Relaxed structures: WMoN2

In WMoN2, every W atom was replaced by Cr, Nb or Hf. Each began in the structure of WMoN2, and the atoms and the lattice relaxed within its symmetry.

HfMoN2 (Pmm2), held on the lattice of WMoN2, relaxed in PBEsol (VASP):
{"group": "Pmm2", "cell": {"a": 2.846, "b": 2.852, "c": 4.939}, "sites": [["Hf", "1b", 0, 0.5, 0.0005], ["Mo", "1d", 0.5, 0.5, 0.5029], ["N", "1a", 0, 0, 0.339], ["N", "1c", 0.5, 0, 0.8243]]}
